Relaxed structures: Tl2O

Sheets with different numbers of (0001) layers were taken from layered Tl2O, stacked as in the bulk. Each sheet stands free in vacuum, and its atoms and in-plane lattice relaxed.

A sheet of Tl2O (R-3m), 1 layer, relaxed in r2SCAN+rVV10:
3
Lattice="3.4823 0 0 -1.7411 3.0157 0 0 0 16.0412" pbc="T T F"
Tl 0 2.01 6.498
O 1.741 1.005 8.022
Tl 0 0 9.547

A sheet of Tl2O (R-3m), 1 layer, relaxed in rVV10:
3
Lattice="3.5732 0 0 -1.7866 3.0945 0 0 0 16.0412" pbc="T T F"
Tl 0 2.063 6.479
O 1.787 1.031 8.022
Tl 0 0 9.566

A sheet of Tl2O (R-3m), 2 layers, relaxed in r2SCAN+rVV10:
6
Lattice="3.4935 0 0 -1.7468 3.0255 0 0 0 22.3837" pbc="T T F"
Tl 0 2.017 6.456
O 1.747 1.008 7.977
Tl 0 0 9.49
Tl 0 2.017 12.894
O 1.747 1.008 14.407
Tl 0 0 15.927

A sheet of Tl2O (R-3m), 2 layers, relaxed in rVV10:
6
Lattice="3.5921 0 0 -1.796 3.1108 0 0 0 22.3837" pbc="T T F"
Tl 0 2.074 6.451
O 1.796 1.037 7.989
Tl 0 0 9.516
Tl 0 2.074 12.868
O 1.796 1.037 14.395
Tl 0 0 15.933

A sheet of Tl2O (R-3m), 4 layers, relaxed in r2SCAN+rVV10:
12
Lattice="3.4999 0 0 -1.7499 3.031 0 0 0 35.0532" pbc="T T F"
Tl 0 2.021 6.442
O 1.75 1.01 7.96
Tl 0 0 9.469
Tl 0 2.021 12.845
O 1.75 1.01 14.353
Tl 0 0 15.867
Tl 1.75 1.01 19.186
O 0 0 20.7
Tl 0 2.021 22.208
Tl 1.75 1.01 25.584
O 0 0 27.093
Tl 0 2.021 28.611

A sheet of Tl2O (R-3m), 4 layers, relaxed in rVV10:
12
Lattice="3.6014 0 0 -1.8007 3.1189 0 0 0 35.0532" pbc="T T F"
Tl 0 2.079 6.445
O 1.801 1.04 7.981
Tl 0 0 9.502
Tl 0 2.079 12.829
O 1.801 1.04 14.35
Tl 0 0 15.879
Tl 1.801 1.04 19.174
O 0 0 20.704
Tl 0 2.079 22.224
Tl 1.801 1.04 25.551
O 0 0 27.073
Tl 0 2.079 28.608
